Trigonal Sc2In2Al3N7 from first principles

The starting structure is that of ScN (Fm-3m), with 3/7 of the Sc replaced by Al and 2/7 of the Sc replaced by In in one ordered arrangement.

How was it computed?
The geometry is from PBEsol (VASP, 520 eV cutoff) under symmetry constraints. Values from the machine-learned potential SevenNet-0 follow a separate relaxation.

Computing times, on virtual CPUs of a shared server
Method | k-points | One run
PBEsol (VASP) | 10×10×10 | 3.1 min on 6 CPUs
SevenNet-0 | n/a | under 1 s on 1 CPU
One run is the wall time to compute the 14-atom cell from scratch, at fixed geometry with those k-points, plus any analysis of its bands, orbitals and charges, which differs between methods.

Where are the atoms?
data_Sc2In2Al3N7
_symmetry_space_group_name_H-M 'R3m'
_symmetry_Int_Tables_number 160
_cell_length_a 3.078
_cell_length_b 3.078
_cell_length_c 53.013
_cell_angle_alpha 90
_cell_angle_beta 90
_cell_angle_gamma 120
loop_
_atom_site_label
_atom_site_fract_x
_atom_site_fract_y
_atom_site_fract_z
N1 0 0 0.6442
N2 0 0 0.9288
N3 0 0 0.2084
N4 0 0 0.4992
N5 0 0 0.79
N6 0 0 0.0689
N7 0 0 0.3602
Al1 0 0 0.8544
Al2 0 0 0.1442
Al3 0 0 0.7148
Sc1 0 0 0.0023
Sc2 0 0 0.2861
In1 0 0 0.5691
In2 0 0 0.4295

Sc has 6 N at 2.19 to 2.21 Å; Al has 6 N at 2.09 to 2.12 Å; In has 6 N at 2.26 to 2.29 Å.

What is known of its stability?
At 0 K, SevenNet-0 finds no imaginary vibration in a supercell of 56 atoms.

What does the calculation predict?
Property | PBEsol | SevenNet-0
Band gap (eV) | 0.85 | n/a
Formation energy (eV/atom) | −1.042 | −0.903
Volume per atom (Å³) | 10.36 | 10.62
Bulk modulus (GPa) | n/a | 183
Harmonic-mean electron mass (m_e) | 0.520 | n/a
Harmonic-mean hole mass (m_e) | 0.62 | n/a

In PBEsol the gap is indirect; the valence edge is mainly N p; the conduction edge is mainly Sc d. mBJ in the program VASP has no result, as it failed a test of convergence.